Computed properties of SrHfS3 (Cmcm)

SrHfS3 was derived from SrHfO3 (Cmcm) by replacing O by S.

Structure relaxed by r2SCAN in the program VASP. Also run on that structure: the hybrid HSE06 (VASP).

Computing times, on virtual CPUs of a shared Intel Xeon server
Method | k-points | One run
r2SCAN (VASP) | 4×4×3 | 2.3 min on 8 CPUs
rSCAN (VASP) | 4×4×3 | 7.3 min on 4 CPUs
M08-SO (VASP) | 2×2×1 | 6 min on 6 CPUs
HSE06 (VASP) | 2×2×1 | 6.1 min on 6 CPUs
One run is the wall time to compute the 20-atom cell from scratch, at fixed geometry with those k-points, plus any analysis of its bands, orbitals and charges, which differs between methods.

A machine-learned potential finds that this structure, once disturbed, distorts and gains at least 32 meV per atom. The formation energy's elemental references include the S8 molecule.

The crystal is orthorhombic (Cmcm). Its primitive cell in extended XYZ format, in Å:
20
Lattice="4.8514 -4.894 0 4.8514 4.894 0 0 0 9.88" pbc="T T T"
S 1.849 0 4.94
S 7.854 0 4.94
S 7.854 0 0
S 1.849 0 0
S 4.851 -1.905 5.388
S 4.851 1.905 4.492
S 4.851 1.905 0.448
S 4.851 -1.905 9.432
S 6.842 2.423 7.41
S 2.861 -2.423 2.47
S 6.842 -2.423 2.47
S 2.861 2.423 7.41
Sr 4.851 -4.571 7.41
Sr 4.851 4.571 2.47
Sr 4.851 0.258 7.41
Sr 4.851 -0.258 2.47
Hf 2.426 2.447 4.94
Hf 2.426 2.447 0
Hf 2.426 -2.447 4.94
Hf 2.426 -2.447 0

Band gap (eV): r2SCAN gives 1.38, HSE06 gives 1.78
Formation energy (eV/atom): r2SCAN gives −2.073
Volume per atom (Å³): r2SCAN gives 23.46
Harmonic-mean electron mass (m_e): r2SCAN gives 0.340

In r2SCAN the gap is nearly direct; the valence edge is mainly S p; the conduction edge is mainly Hf d. M08-SO typically makes a semiconductor's gap 1.7 eV too wide. The hybrid M08-SO in the program VASP disagrees on the band gap, giving 3.99 eV. PBEsol in the program VASP disagrees on the band gap, giving 0.80 eV.

A sample of this composition has been made, with a cell that fits Pnma (Reddy et al., 2026).

At 0 K, the machine-learned potential MACE-MPA-0 finds it unstable, with imaginary vibration at the zone centre (down to 87i cm⁻¹).